Relaxed structures: W

One point defect at a time was put into pure W: W vacancy; H interstitial; C interstitial. The perfect cell has 32 atoms. Its lattice was held, and the atoms relaxed.

A neutral W vacancy in W (Im-3m), 32-atom cell, relaxed in PBE (VASP):
{"group": "Fm-3m", "cell": {"a": 12.738}, "sites": [["W", "4b", 0, 0, 0.5], ["W", "8c", 0.25, 0.25, 0.25], ["W", "24d", 0, 0.25, 0.25], ["W", "24e", 0, 0, 0.248], ["W", "32f", 0.1238, 0.1238, 0.1238], ["W", "32f", 0.1248, 0.1248, 0.3752]]}

A neutral H interstitial in W (Im-3m), 32-atom cell, relaxed in PBE (VASP):
{"group": "I-42m", "cell": {"a": 9.007, "c": 12.738}, "sites": [["H", "2a", 0, 0, 0], ["W", "8i", 0.1246, 0.1246, 0.4374], ["W", "8i", 0.1251, 0.1251, 0.6872], ["W", "8i", 0.1254, 0.1254, 0.188], ["W", "8i", 0.1296, 0.1296, 0.9352], ["W", "16j", 0.124, 0.3747, 0.3121], ["W", "16j", 0.1247, 0.375, 0.5626]]}

A neutral C interstitial in W (Im-3m), 32-atom cell, relaxed in PBE (VASP):
{"group": "I4/mmm", "cell": {"a": 9.007, "c": 12.738}, "sites": [["C", "2a", 0, 0, 0], ["W", "4e", 0, 0, 0.1528], ["W", "4e", 0, 0, 0.3801], ["W", "8g", 0, 0.5, 0.1236], ["W", "8i", 0, 0.2441, 0], ["W", "8j", 0, 0.2519, 0.5], ["W", "16m", 0.2494, 0.2494, 0.1255], ["W", "16n", 0, 0.2541, 0.2534]]}
